Relaxed structures: BaCP2

Films of BaCP2 with (10-10) faces were cut to different thicknesses. Each has the bulk's composition, and bare surfaces. Indices refer to the conventional cell of the ordered crystal (R-3m). The in-plane lattice was held at the bulk's, and all atoms relaxed.

BaCP2 (R-3m), relaxed in PBEsol (GPAW):
{"group": "R-3m", "cell": {"a": 5.186, "c": 17.269}, "sites": [["Ba", "3a", 0, 0, 0], ["C", "3b", 0, 0, 0.5], ["P", "6c", 0, 0, 0.4045]]}

The (10-10) surface of BaCP2 (R-3m), 4.5 Å film, relaxed in PBEsol (GPAW):
12
Lattice="5.1857 0 0 0 17.2697 0 0 0 15.9957" pbc="T T F"
P 2.593 8.144 6.061
P 2.593 3.853 6.655
C 2.593 7.845 7.682
Ba 2.593 0.742 8.041
Ba 0 5.757 7.998
Ba 2.593 10.771 7.954
P 0 12.737 8.006
C 0 14.391 7.998
P 0 16.046 7.99
C 2.593 3.668 8.314
P 2.593 7.66 9.341
P 2.593 3.37 9.935

The (10-10) surface of BaCP2 (R-3m), 6.0 Å film, relaxed in PBEsol (GPAW):
16
Lattice="5.1857 0 0 0 17.2697 0 0 0 17.4935" pbc="T T F"
P 2.593 6.122 6.228
C 2.593 4.537 6.723
P 2.593 3.029 7.396
P 2.593 10.596 7.707
Ba 0 4.936 7.964
C 2.593 8.99 8.151
Ba 2.593 13.541 8.305
P 2.593 7.349 8.448
P 0 15.677 9.045
Ba 0 9.485 9.188
C 0 14.036 9.343
Ba 2.593 0.82 9.53
P 0 12.431 9.786
P 0 2.727 10.097
C 0 1.219 10.771
P 0 16.904 11.266

The (10-10) surface of BaCP2 (R-3m), 7.5 Å film, relaxed in PBEsol (GPAW):
20
Lattice="5.1857 0 0 0 17.2697 0 0 0 18.9914" pbc="T T F"
P 2.593 4.669 5.596
C 2.593 4.036 7.109
Ba 0 5.246 7.558
P 0 16.08 7.861
Ba 2.593 11.226 8.032
C 0 14.46 8.012
P 0 12.793 8.087
P 2.593 7.632 8.17
P 2.593 3.57 8.715
Ba 2.593 0 9.496
C 2.593 8.635 9.496
P 2.593 13.699 10.276
P 2.593 9.638 10.822
P 0 4.476 10.904
C 0 2.809 10.979
Ba 2.593 6.043 10.959
P 0 1.19 11.131
Ba 0 12.024 11.433
C 2.593 13.233 11.882
P 2.593 12.601 13.395

The (10-10) surface of BaCP2 (R-3m), 9.0 Å film, relaxed in PBEsol (GPAW):
24
Lattice="5.1857 0 0 0 17.2697 0 0 0 20.4892" pbc="T T F"
P 2.593 5.886 6.043
C 2.593 4.608 7.056
P 2.593 10.448 7.835
P 0 15.568 7.758
Ba 2.593 13.629 8.017
P 2.593 3.402 8.201
Ba 0 5.408 8.161
C 2.593 8.996 8.615
C 0 14.327 8.837
P 2.593 7.555 9.432
Ba 0 9.797 9.789
P 0 13.044 9.895
P 2.593 15.739 10.594
Ba 2.593 1.716 10.7
P 0 3.958 11.057
C 2.593 14.456 11.652
C 0 2.517 11.875
Ba 2.593 6.106 12.328
P 0 8.111 12.288
Ba 0 15.154 12.472
P 0 1.065 12.654
P 2.593 13.215 12.731
C 0 6.905 13.433
P 0 5.627 14.446
